Orthorhombic Ag3SiTe4 from first principles

The starting structure is a calculated one from the Alexandria database (agm003556033).

Structure relaxed by r2SCAN in our DFT code. Also run on that structure: the hybrid HSE06 (our DFT code) and r2SCAN+SOC (our DFT code). Relaxed separately: PBEsol (our DFT code).

Computing times, on virtual CPUs of a shared AMD EPYC server
Method | k-points | One run
r2SCAN (our DFT code) | 4×4×4 | 2.5 min on 2 CPUs
r2SCAN (VASP) | 4×4×4 | not given
PBEsol (our DFT code) | 4×4×4 | 87 s on 2 CPUs
r2SCAN+SOC (our DFT code) | 4×4×4 | 1.8 min on 8 CPUs
HSE06 (our DFT code) | 4×4×4 | 2.4 min on 8 CPUs
HSE03 (our DFT code) | 4×4×4 | 2.1 min on 8 CPUs
One run is the wall time to compute the 16-atom cell from scratch, at fixed geometry with those k-points, plus any analysis of its bands, orbitals and charges, which differs between methods.

HSE06 tends to make a metal's bands too wide and its moments too large, so a GGA is often nearer to measurement. The density of states is a broadened average over interpolated bands, and can be 20% or more from the value at the Fermi level itself.

The crystal is orthorhombic, Pmn21 (No. 31), with a = 8.597 Å, b = 7.669 Å, c = 7.384 Å. Its sites are Si 2a (0, 0.175, 0.501); Ag 2a (0, 0.852, 0.000), 4b (0.256, 0.325, 0.014); Te 2a (0, 0.867, 0.375), 2a (0, 0.179, 0.845), 4b (0.239, 0.333, 0.386).

Property | Method and value
Formation energy (eV/atom) | r2SCAN gives −0.091, PBEsol gives −0.018
Volume per atom (Å³) | r2SCAN gives 30.43, PBEsol gives 29.31
Bulk modulus (GPa) | PBEsol gives 50
Density of states within 0.4 eV of E_F (states/eV per atom) | r2SCAN gives 0.53, HSE06 gives 0.47, PBEsol gives 0.49, r2SCAN+SOC gives 0.48
Shear modulus (GPa) | PBEsol gives 11
Debye temperature from elasticity (K) | PBEsol gives 145
Highest phonon at Γ (cm⁻¹) | PBEsol gives 323

It has no band gap in r2SCAN, and the states at the Fermi level are mainly Te p. It has none in HSE06 or HSE03 either.

At 0 K, PBEsol finds no imaginary vibration at the zone centre.